Relaxed structures: AuCuSb2

Films of AuCuSb2 with (10-10) faces were cut to different thicknesses. Each has the bulk's composition, and bare surfaces. The in-plane lattice was held at the bulk's, and all atoms relaxed.

The (10-10) surface of AuCuSb2 (P-3m1), 3.8 Å film, relaxed in PBE (VASP):
4
Lattice="4.3557 0 0 0 5.3536 0 0 0 15.5147" pbc="T T F"
Sb 0 1.193 6.794
Cu 2.178 0 7.757
Au 2.178 2.677 7.757
Sb 0 4.16 8.721

The (10-10) surface of AuCuSb2 (P-3m1), 7.5 Å film, relaxed in PBE (VASP):
8
Lattice="4.3557 0 0 0 5.3536 0 0 0 19.2868" pbc="T T F"
Sb 0 1.312 6.661
Au 2.178 2.824 7.685
Cu 2.178 0.207 7.908
Sb 0 4.257 8.682
Sb 2.178 1.097 10.605
Cu 0 5.146 11.379
Au 0 2.53 11.602
Sb 2.178 4.041 12.625

The (10-10) surface of AuCuSb2 (P-3m1), 11.3 Å film, relaxed in PBE (VASP):
12
Lattice="4.3557 0 0 0 5.3536 0 0 0 23.0589" pbc="T T F"
Sb 0 1.345 6.603
Au 2.178 2.867 7.609
Cu 2.178 0.239 7.869
Sb 0 4.288 8.671
Sb 2.178 1.196 10.462
Cu 0 0 11.529
Au 0 2.677 11.529
Sb 2.178 4.157 12.597
Sb 0 1.066 14.388
Cu 2.178 5.115 15.19
Au 2.178 2.487 15.45
Sb 0 4.009 16.456

The (10-10) surface of AuCuSb2 (P-3m1), 15.1 Å film, relaxed in PBE (VASP):
16
Lattice="4.3557 0 0 0 5.3536 0 0 0 26.831" pbc="T T F"
Sb 0 1.307 6.556
Au 2.178 2.835 7.515
Cu 2.178 0.212 7.879
Sb 0 4.226 8.602
Sb 2.178 1.198 10.42
Au 0 2.798 11.339
Cu 0 0.13 11.644
Sb 2.178 4.198 12.575
Sb 0 1.156 14.256
Cu 2.178 5.224 15.187
Au 2.178 2.555 15.492
Sb 0 4.156 16.411
Sb 2.178 1.127 18.229
Cu 0 5.141 18.952
Au 0 2.519 19.316
Sb 2.178 4.047 20.275
